Relaxed structures: ScGa2AlO6

Biaxial strain was applied to ScGa2AlO6 in the (100) plane. Positive strain is tensile. Indices refer to the conventional cell of the ordered crystal (Cm). The atoms and the rest of the lattice relaxed, so that the only stress is the imposed one.

ScGa2AlO6 (Cm), -1.5% biaxial strain in the (100) plane, relaxed in PBE (VASP):
{"group": "Cm", "cell": {"a": 11.517, "b": 3.015, "c": 6.356, "beta": 105.89}, "sites": [["Al", "2a", 0.1573, 0.5, 0.3238], ["Ga", "2a", 0.3446, 0, 0.6579], ["Ga", "2a", 0.3898, 0.5, 0.1828], ["O", "2a", 0.0113, 0.5, 0.7774], ["O", "2a", 0.1661, 0, 0.5283], ["O", "2a", 0.1811, 0, 0.1513], ["O", "2a", 0.2997, 0.5, 0.8766], ["O", "2a", 0.3347, 0.5, 0.4466], ["O", "2a", 0.4879, 0, 0.2295], ["Sc", "2a", 0.1276, 0, 0.8258]]}

ScGa2AlO6 (Cm), -0.75% biaxial strain in the (100) plane, relaxed in PBE (VASP):
{"group": "Cm", "cell": {"a": 11.432, "b": 3.038, "c": 6.405, "beta": 106.11}, "sites": [["Al", "2a", 0.157, 0.5, 0.324], ["Ga", "2a", 0.3452, 0, 0.6544], ["Ga", "2a", 0.3889, 0.5, 0.1814], ["O", "2a", 0.0122, 0.5, 0.7787], ["O", "2a", 0.166, 0, 0.5283], ["O", "2a", 0.1809, 0, 0.1526], ["O", "2a", 0.2982, 0.5, 0.8771], ["O", "2a", 0.3353, 0.5, 0.4467], ["O", "2a", 0.4868, 0, 0.2291], ["Sc", "2a", 0.1296, 0, 0.8276]]}

ScGa2AlO6 (Cm), +0.75% biaxial strain in the (100) plane, relaxed in PBE (VASP):
{"group": "Cm", "cell": {"a": 11.312, "b": 3.084, "c": 6.502, "beta": 106.65}, "sites": [["Al", "2a", 0.1563, 0.5, 0.3235], ["Ga", "2a", 0.3468, 0, 0.6444], ["Ga", "2a", 0.3883, 0.5, 0.179], ["O", "2a", 0.0136, 0.5, 0.7791], ["O", "2a", 0.1675, 0, 0.53], ["O", "2a", 0.1778, 0, 0.1547], ["O", "2a", 0.295, 0.5, 0.8818], ["O", "2a", 0.3361, 0.5, 0.4445], ["O", "2a", 0.485, 0, 0.2312], ["Sc", "2a", 0.1336, 0, 0.8317]]}

ScGa2AlO6 (Cm), +1.5% biaxial strain in the (100) plane, relaxed in PBE (VASP):
{"group": "Cm", "cell": {"a": 11.31, "b": 3.107, "c": 6.55, "beta": 107.12}, "sites": [["Al", "2a", 0.3445, 0, 0.678], ["Ga", "2a", 0.1101, 0, 0.8221], ["Ga", "2a", 0.1511, 0.5, 0.3666], ["O", "2a", 0.0154, 0.5, 0.7635], ["O", "2a", 0.1642, 0, 0.5607], ["O", "2a", 0.2085, 0, 0.1102], ["O", "2a", 0.3279, 0.5, 0.8443], ["O", "2a", 0.3291, 0.5, 0.4666], ["O", "2a", 0.486, 0, 0.2232], ["Sc", "2a", 0.3632, 0.5, 0.1647]]}

ScGa2AlO6 (Cm), +1.5% biaxial strain in the (100) plane, other dimensions held, relaxed in PBE (VASP):
{"group": "Cm", "cell": {"a": 11.383, "b": 3.107, "c": 6.55, "beta": 106.56}, "sites": [["Al", "2a", 0.1554, 0.5, 0.3228], ["Ga", "2a", 0.3495, 0, 0.6309], ["Ga", "2a", 0.3912, 0.5, 0.1766], ["O", "2a", 0.0134, 0.5, 0.7745], ["O", "2a", 0.17, 0, 0.156], ["O", "2a", 0.1725, 0, 0.5357], ["O", "2a", 0.2911, 0.5, 0.8922], ["O", "2a", 0.335, 0.5, 0.4367], ["O", "2a", 0.4852, 0, 0.2382], ["Sc", "2a", 0.1367, 0, 0.8365]]}
